Relaxed structures: MnCr2S4

In MnCr2S4, one Mn atom in 4 was replaced by Au or Bi. All runs used one cell of 28 atoms, in which the atoms and the lattice relaxed.

MnCr2S4 (I41/amd), spin-polarized, relaxed in PBEsol (VASP):
{"group": "I4_1/amd", "origin": 2, "cell": {"a": 6.973, "c": 9.85}, "sites": [["Cr", "8d", 0, 0, 0.5], ["Mn", "4a", 0, 0.25, 0.875], ["S", "16h", 0, 0.0214, 0.2605]]}

MnCr2S4 (I41/amd), spin-polarized, relaxed in r2SCAN (VASP):
{"group": "I4_1/amd", "origin": 2, "cell": {"a": 7.132, "c": 10.083}, "sites": [["Cr", "8d", 0, 0, 0.5], ["Mn", "4a", 0, 0.25, 0.875], ["S", "16h", 0, 0.0231, 0.2614]]}

Au substituting for Mn in MnCr2S4 (I41/amd), 1 in 4, spin-polarized, relaxed in PBEsol (VASP):
{"group": "P-4m2", "cell": {"a": 6.973, "c": 9.892}, "sites": [["Au", "1c", 0.5, 0.5, 0.5], ["Cr", "4j", 0, 0.2486, 0.3738], ["Cr", "4k", 0.2495, 0.5, 0.1235], ["Mn", "1a", 0, 0, 0], ["Mn", "2g", 0, 0.5, 0.7487], ["S", "4j", 0, 0.2324, 0.6128], ["S", "4j", 0, 0.2704, 0.1346], ["S", "4k", 0.2221, 0.5, 0.3589], ["S", "4k", 0.2711, 0.5, 0.8835]]}

Bi substituting for Mn in MnCr2S4 (I41/amd), 1 in 4, spin-polarized, relaxed in PBEsol (VASP):
{"group": "P-4m2", "cell": {"a": 7.092, "c": 9.971}, "sites": [["Bi", "1c", 0.5, 0.5, 0.5], ["Cr", "4j", 0, 0.2395, 0.3689], ["Cr", "4k", 0.2477, 0.5, 0.1163], ["Mn", "1a", 0, 0, 0], ["Mn", "2g", 0, 0.5, 0.749], ["S", "4j", 0, 0.2344, 0.611], ["S", "4j", 0, 0.2721, 0.1291], ["S", "4k", 0.203, 0.5, 0.3479], ["S", "4k", 0.2756, 0.5, 0.8805]]}

Bi substituting for Mn in MnCr2S4 (I41/amd), 1 in 4, spin-polarized, relaxed in r2SCAN (VASP):
{"group": "P-4m2", "cell": {"a": 7.242, "c": 10.199}, "sites": [["Bi", "1c", 0.5, 0.5, 0.5], ["Cr", "4j", 0, 0.2413, 0.3701], ["Cr", "4k", 0.2477, 0.5, 0.1178], ["Mn", "1a", 0, 0, 0], ["Mn", "2g", 0, 0.5, 0.7501], ["S", "4j", 0, 0.2316, 0.6111], ["S", "4j", 0, 0.2733, 0.1312], ["S", "4k", 0.2065, 0.5, 0.3503], ["S", "4k", 0.2767, 0.5, 0.8828]]}
